Relaxed structures from a DFT study of Sr on Ge's site in GeSi (F-43m)

They can include metastable forms and reference structures, such as a clean host or a free molecule. Learned potentials proposed many of the starting structures, and made any amorphous part.

A periodic cell (Ge26Si27Sr, charge -2), relaxed in HSE06:
54
Lattice="-8.3202 0 8.3202 0 8.3202 8.3202 -8.3202 8.3202 0" pbc="T T T"
Ge -2.702 0.073 2.73
Ge -5.528 2.821 2.752
Si -4.141 4.228 4.139
Si -6.949 6.976 4.115
Si -9.652 9.775 4.132
Ge -13.727 8.334 5.448
Ge -2.736 2.826 5.518
Ge -5.542 5.597 5.532
Ge -8.33 8.333 5.539
Ge -11.092 5.515 5.578
Ge -8.272 2.674 5.663
Si -6.894 4.189 6.936
Si -9.709 6.943 6.937
Si -4.12 6.986 6.92
Si -6.918 9.723 6.925
Si -12.458 9.766 6.904
Si -9.636 12.531 6.887
Ge -11.032 2.769 8.264
Ge -2.809 5.472 8.259
Ge -8.309 5.554 8.325
Ge -11.102 8.345 8.304
Ge -5.527 8.331 8.333
Ge -13.857 11.088 8.343
Ge -8.319 11.1 8.315
Sr -8.695 15.692 8.928
Si -15.413 9.709 9.492
Si -9.725 4.194 9.717
Si -6.921 6.946 9.721
Si -12.534 6.995 9.691
Si -9.702 9.709 9.713
Si -4.13 9.764 9.679
Si -12.476 12.461 9.742
Si -6.927 12.525 9.673
Si -10.634 14.339 10.586
Ge -8.259 2.797 11.039
Ge -13.959 8.445 11.004
Ge -11.091 5.638 11.076
Ge -8.293 8.343 11.11
Ge -11.101 11.041 11.135
Ge -13.866 13.864 11.111
Ge -8.331 13.704 11.237
Si -12.367 15.244 12.402
Si -9.706 6.996 12.517
Si -12.505 9.656 12.5
Si -6.881 9.737 12.484
Si -15.284 12.506 12.464
Si -9.695 12.331 12.628
Ge -8.235 5.625 13.857
Ge -11.009 8.448 13.948
Ge -13.864 11.121 13.851
Si -15.193 15.46 15.149
Si -12.484 12.486 15.297
Si -9.48 9.597 15.491
Ge -13.9 13.945 16.556

A periodic cell (Ge26Si27Sr), relaxed in DD-RSH-CAM:
54
Lattice="-8.3202 0 8.3202 0 8.3202 8.3202 -8.3202 8.3202 0" pbc="T T T"
Ge -2.727 0.323 2.701
Ge -5.571 2.907 2.736
Ge -8.364 5.496 2.943
Si -4.16 4.266 4.141
Si -6.931 7.025 4.135
Si -9.642 9.863 4.194
Ge -5.296 0.078 5.284
Ge -5.56 5.612 5.541
Ge -8.339 8.356 5.541
Ge -8.279 2.649 5.643
Ge -2.756 2.911 5.554
Ge -11.05 5.489 5.58
Si -6.918 4.174 6.907
Si -9.703 6.953 6.926
Si -4.149 7.022 6.912
Si -12.426 9.751 6.886
Si -6.941 9.753 6.921
Si -9.675 12.593 6.977
Ge -5.665 2.634 8.265
Ge -11.009 2.786 8.252
Ge -8.314 5.548 8.299
Ge -2.967 5.482 8.349
Ge -13.835 5.604 8.284
Ge -11.087 8.343 8.3
Ge -5.56 8.354 8.315
Ge -8.334 11.12 8.318
Sr -8.557 15.406 8.505
Si -15.517 9.561 9.478
Si -4.217 9.861 9.619
Si -9.723 4.213 9.706
Si -12.512 7.026 9.71
Si -6.938 6.952 9.685
Si -9.718 9.736 9.706
Si -12.617 12.315 9.664
Si -6.995 12.593 9.662
Si -10.511 14.725 10.493
Ge -8.27 2.785 10.991
Ge -5.587 5.489 11.03
Ge -13.962 8.465 11.002
Ge -11.091 5.638 11.076
Ge -8.309 8.343 11.073
Ge -11.119 11.083 11.111
Si -12.243 15.081 12.228
Si -6.899 9.75 12.415
Si -9.723 7.026 12.496
Si -12.49 9.671 12.478
Si -15.27 12.467 12.456
Si -9.674 12.331 12.598
Ge -8.292 5.601 13.813
Ge -13.86 11.102 13.843
Ge -11.014 8.464 13.946
Si -14.878 15.255 14.864
Si -12.484 12.47 15.259
Si -9.492 9.578 15.49

A periodic cell (Ge26Si27Sr, charge -1, net moment 1 μB), relaxed in DD-RSH-CAM:
54
Lattice="-8.3202 0 8.3202 0 8.3202 8.3202 -8.3202 8.3202 0" pbc="T T T"
Ge -2.661 0.214 2.65
Ge -5.546 2.864 2.738
Ge -8.33 5.458 2.912
Si -4.154 4.254 4.133
Si -6.933 7.013 4.119
Si -9.647 9.831 4.148
Ge -5.32 0.043 5.31
Ge -2.755 2.867 5.525
Ge -5.554 5.608 5.532
Ge -8.337 8.354 5.528
Ge -8.295 2.671 5.632
Ge -11.077 5.525 5.56
Si -6.919 4.182 6.907
Si -9.709 6.958 6.921
Si -4.137 7.009 6.911
Si -6.929 9.744 6.912
Si -12.458 9.755 6.877
Si -9.669 12.556 6.931
Ge -11.027 2.793 8.245
Ge -5.647 2.665 8.284
Ge -2.924 5.449 8.303
Ge -13.853 5.613 8.271
Ge -8.314 5.561 8.3
Ge -11.099 8.355 8.29
Ge -5.545 8.35 8.317
Ge -8.325 11.112 8.309
Sr -8.638 15.497 8.61
Si -15.504 9.598 9.48
Si -4.168 9.822 9.634
Si -9.722 4.212 9.702
Si -12.519 7.026 9.7
Si -6.932 6.955 9.695
Si -9.715 9.732 9.701
Si -12.601 12.355 9.675
Si -6.956 12.559 9.659
Si -10.556 14.536 10.529
Ge -8.262 2.797 11.005
Ge -13.96 8.47 10.999
Ge -5.563 5.525 11.062
Ge -11.091 5.644 11.07
Ge -8.301 8.354 11.082
Ge -11.117 11.083 11.107
Si -12.258 15.172 12.248
Si -6.892 9.752 12.448
Si -9.719 7.027 12.497
Si -12.496 9.682 12.481
Si -15.279 12.497 12.45
Si -9.689 12.358 12.592
Ge -8.287 5.612 13.825
Ge -13.864 11.126 13.842
Ge -11.016 8.469 13.942
Si -14.977 15.312 14.952
Si -12.478 12.495 15.263
Si -9.5 9.604 15.482

A periodic cell (Ge26Si27Sr, charge -2), relaxed in DD-RSH-CAM:
54
Lattice="-8.3202 0 8.3202 0 8.3202 8.3202 -8.3202 8.3202 0" pbc="T T T"
Ge -2.692 0.071 2.72
Ge -5.528 2.824 2.748
Si -4.142 4.229 4.139
Si -6.949 6.98 4.108
Si -9.65 9.776 4.13
Ge -13.724 8.339 5.446
Ge -2.734 2.828 5.518
Ge -5.543 5.602 5.53
Ge -8.329 8.332 5.538
Ge -8.274 2.666 5.672
Si -6.893 4.191 6.935
Si -9.71 6.942 6.937
Si -4.116 6.991 6.918
Si -6.917 9.724 6.924
Si -12.456 9.77 6.906
Si -9.631 12.535 6.886
Ge -2.808 5.473 8.258
Ge -8.31 5.552 8.326
Ge -11.104 8.343 8.304
Ge -5.526 8.331 8.333
Ge -13.862 11.084 8.346
Ge -8.319 11.099 8.315
Sr -8.693 15.67 8.933
Si -15.427 9.697 9.475
Si -9.727 4.191 9.717
Si -6.921 6.946 9.722
Si -12.538 6.997 9.691
Si -9.702 9.707 9.712
Si -4.128 9.767 9.676
Si -12.477 12.459 9.742
Si -6.928 12.531 9.67
Si -10.639 14.329 10.592
Ge -8.255 2.791 11.033
Ge -13.965 8.454 10.995
Ge -11.091 5.64 11.076
Ge -8.293 8.342 11.113
Ge -11.103 11.037 11.136
Ge -13.865 13.863 11.114
Ge -8.332 13.699 11.242
Si -12.363 15.248 12.399
Si -9.708 6.998 12.521
Si -12.507 9.651 12.501
Si -6.882 9.741 12.483
Si -15.289 12.507 12.464
Si -9.698 12.325 12.634
Ge -13.863 11.123 13.85
Ge -8.231 5.633 13.862
Ge -11.096 13.833 13.899
Ge -11.001 8.458 13.955
Si -15.2 15.481 15.153
Si -12.487 12.486 15.304
Si -9.463 9.579 15.507
Ge -11.024 11.081 16.576
Ge -13.907 13.955 16.551
